Relaxed structures: Tl2O

In a sheet of Tl2O, one O atom in 12 was replaced by N or F. All runs used one cell of 36 atoms, in which the atoms and the in-plane lattice relaxed.

A sheet of Tl2O, relaxed in r2SCAN:
36
Lattice="0 -12.2272 0 10.5891 6.1136 0 0 0 16.0412" pbc="T T F"
Tl 0 -10.189 6.508
Tl 1.765 -7.133 6.508
Tl 5.295 -7.133 6.508
Tl 0 -4.076 6.508
Tl 3.53 -4.076 6.508
Tl 7.059 -4.076 6.508
Tl 1.765 -1.019 6.508
Tl 5.295 -1.019 6.508
Tl 8.824 -1.019 6.508
Tl 3.53 2.038 6.508
Tl 7.059 2.038 6.508
Tl 8.824 5.095 6.508
O 0 -8.151 8.022
O 3.53 -8.151 8.022
O 1.765 -5.095 8.022
O 5.295 -5.095 8.022
O 8.824 -5.095 8.022
O 0 -2.038 8.022
O 3.53 -2.038 8.022
O 7.059 -2.038 8.022
O 1.765 1.019 8.022
O 5.295 1.019 8.022
O 8.824 1.019 8.022
O 7.059 4.076 8.022
Tl 1.765 -9.17 9.537
Tl 0 -6.114 9.537
Tl 3.53 -6.114 9.537
Tl 7.059 -6.114 9.537
Tl 1.765 -3.057 9.537
Tl 5.295 -3.057 9.537
Tl 8.824 -3.057 9.537
Tl 0 0 9.537
Tl 3.53 0 9.537
Tl 7.059 0 9.537
Tl 5.295 3.057 9.537
Tl 8.824 3.057 9.537

A sheet of Tl2O, relaxed in PBEsol:
36
Lattice="0 -12.0783 0 10.4601 6.0392 0 0 0 16.0412" pbc="T T F"
Tl 0 -10.065 6.505
Tl 1.743 -7.046 6.505
Tl 5.23 -7.046 6.505
Tl 0 -4.026 6.505
Tl 3.487 -4.026 6.505
Tl 6.973 -4.026 6.505
Tl 1.743 -1.007 6.505
Tl 5.23 -1.007 6.505
Tl 8.717 -1.007 6.505
Tl 3.487 2.013 6.505
Tl 6.973 2.013 6.505
Tl 8.717 5.033 6.505
O 0 -8.052 8.022
O 3.487 -8.052 8.022
O 1.743 -5.033 8.022
O 5.23 -5.033 8.022
O 8.717 -5.033 8.022
O 0 -2.013 8.022
O 3.487 -2.013 8.022
O 6.973 -2.013 8.022
O 1.743 1.007 8.022
O 5.23 1.007 8.022
O 8.717 1.007 8.022
O 6.973 4.026 8.022
Tl 1.743 -9.059 9.54
Tl 0 -6.039 9.54
Tl 3.487 -6.039 9.54
Tl 6.973 -6.039 9.54
Tl 1.743 -3.02 9.54
Tl 5.23 -3.02 9.54
Tl 8.717 -3.02 9.54
Tl 0 0 9.54
Tl 3.487 0 9.54
Tl 6.973 0 9.54
Tl 5.23 3.02 9.54
Tl 8.717 3.02 9.54

N substituting for O in a sheet of Tl2O, 1 in 12, spin-polarized, relaxed in r2SCAN:
36
Lattice="0 -12.2647 0 10.6215 6.1323 0 0 0 16.0412" pbc="T T F"
Tl 1.77 -7.145 6.499
Tl 5.32 -7.147 6.505
Tl 3.542 -4.1 6.505
Tl 7.07 -4.084 6.505
Tl 5.319 -1.027 6.499
Tl 8.842 -1.015 6.505
Tl 7.092 2.048 6.505
Tl 10.62 2.032 6.505
Tl 8.843 5.106 6.499
Tl 10.588 -4.069 6.556
Tl 1.77 -1.06 6.556
Tl 3.574 2.063 6.556
O 3.554 -8.153 8.022
O 1.77 -5.11 8.022
O 5.311 -5.11 8.022
O 8.824 -5.11 8.022
O 3.554 -2.068 8.022
O 7.081 -2.044 8.022
O 10.608 -2.021 8.022
N 1.77 1.022 8.022
O 5.338 1.022 8.022
O 8.851 1.022 8.022
O 7.081 4.088 8.022
O 10.608 4.065 8.022
Tl 1.77 -9.16 9.489
Tl 3.542 -6.121 9.54
Tl 7.07 -6.137 9.54
Tl 1.77 -3.075 9.546
Tl 5.32 -3.074 9.54
Tl 8.843 -3.062 9.546
Tl 3.574 -0.019 9.489
Tl 7.092 -0.004 9.54
Tl 10.62 0.012 9.54
Tl 5.319 3.071 9.546
Tl 8.842 3.059 9.54
Tl 10.588 6.113 9.489

N substituting for O in a sheet of Tl2O, 1 in 12, spin-polarized, relaxed in PBEsol:
36
Lattice="0 -12.0937 0 10.4735 6.0469 0 0 0 16.0412" pbc="T T F"
Tl 1.746 -7.048 6.496
Tl 5.246 -7.047 6.5
Tl 3.493 -4.043 6.5
Tl 6.971 -4.027 6.5
Tl 5.242 -1.011 6.496
Tl 8.718 -1.001 6.5
Tl 6.993 2.02 6.5
Tl 10.472 2.004 6.5
Tl 8.723 5.036 6.496
Tl 10.453 -4.019 6.562
Tl 1.746 -1.032 6.562
Tl 3.512 2.028 6.562
O 3.506 -8.036 8.022
O 1.746 -5.039 8.022
O 5.237 -5.039 8.022
O 8.697 -5.039 8.022
O 3.506 -2.042 8.022
O 6.982 -2.016 8.022
O 10.458 -1.989 8.022
N 1.746 1.008 8.022
O 5.267 1.008 8.022
O 8.728 1.008 8.022
O 6.982 4.031 8.022
O 10.458 4.005 8.022
Tl 1.746 -9.046 9.483
Tl 6.971 -6.051 9.545
Tl 3.493 -6.035 9.545
Tl 1.746 -3.03 9.549
Tl 5.246 -3.031 9.545
Tl 8.723 -3.02 9.549
Tl 3.512 -0.012 9.483
Tl 6.993 -0.005 9.545
Tl 10.472 0.012 9.545
Tl 5.242 3.027 9.549
Tl 8.718 3.016 9.545
Tl 10.453 6.035 9.483

F substituting for O in a sheet of Tl2O, 1 in 12, spin-polarized, relaxed in r2SCAN:
36
Lattice="0 -12.1765 0 10.5452 6.0883 0 0 0 16.0412" pbc="T T F"
Tl 10.448 -4.003 6.436
Tl 1.758 -1.127 6.436
Tl 3.612 2.085 6.436
Tl 1.758 -7.111 6.495
Tl 5.287 -7.095 6.495
Tl 0.001 -4.076 6.495
Tl 3.514 -4.076 6.495
Tl 7.016 -4.05 6.495
Tl 5.266 -1.011 6.495
Tl 8.773 -1.007 6.495
Tl 7.044 2.038 6.495
Tl 8.794 5.078 6.495
O 0.022 -8.155 8.022
O 3.493 -8.155 8.022
O 1.758 -5.074 8.022
O 5.273 -5.074 8.022
O 8.831 -5.074 8.022
O 0.022 -1.992 8.022
O 3.493 -1.992 8.022
O 7.03 -2.029 8.022
F 1.758 1.015 8.022
O 5.229 1.015 8.022
O 8.788 1.015 8.022
O 7.03 4.059 8.022
Tl 0.001 -6.071 9.55
Tl 3.514 -6.071 9.55
Tl 7.016 -6.097 9.55
Tl 5.287 -3.052 9.55
Tl 1.758 -3.036 9.55
Tl 8.794 -3.048 9.55
Tl 7.044 -0.009 9.55
Tl 5.266 3.04 9.55
Tl 8.773 3.036 9.55
Tl 1.758 -9.02 9.609
Tl 3.612 -0.056 9.609
Tl 10.448 6.032 9.609

F substituting for O in a sheet of Tl2O, 1 in 12, spin-polarized, relaxed in PBEsol:
36
Lattice="0 -12.0112 0 10.402 6.0056 0 0 0 16.0412" pbc="T T F"
Tl 10.311 -3.951 6.426
Tl 1.734 -1.105 6.426
Tl 3.558 2.054 6.426
Tl 1.734 -7.014 6.497
Tl 5.213 -6.999 6.491
Tl 0 -4.018 6.491
Tl 3.468 -4.018 6.491
Tl 6.922 -3.997 6.491
Tl 5.194 -0.997 6.497
Tl 8.656 -0.994 6.491
Tl 6.947 2.008 6.491
Tl 8.675 5.008 6.497
O 0.022 -8.046 8.022
O 3.445 -8.046 8.022
O 1.734 -5.005 8.022
O 5.201 -5.005 8.022
O 8.712 -5.005 8.022
O 0.022 -1.964 8.022
O 3.445 -1.964 8.022
O 6.935 -2.002 8.022
F 1.734 1.001 8.022
O 5.157 1.001 8.022
O 8.668 1.001 8.022
O 6.935 4.004 8.022
Tl 1.734 -2.995 9.548
Tl 8.675 -3.007 9.548
Tl 5.194 2.999 9.548
Tl 1.734 -8.904 9.619
Tl 0 -5.992 9.554
Tl 3.468 -5.992 9.554
Tl 6.922 -6.012 9.554
Tl 5.213 -3.01 9.554
Tl 3.558 -0.052 9.619
Tl 6.947 -0.007 9.554
Tl 8.656 2.995 9.554
Tl 10.311 5.953 9.619
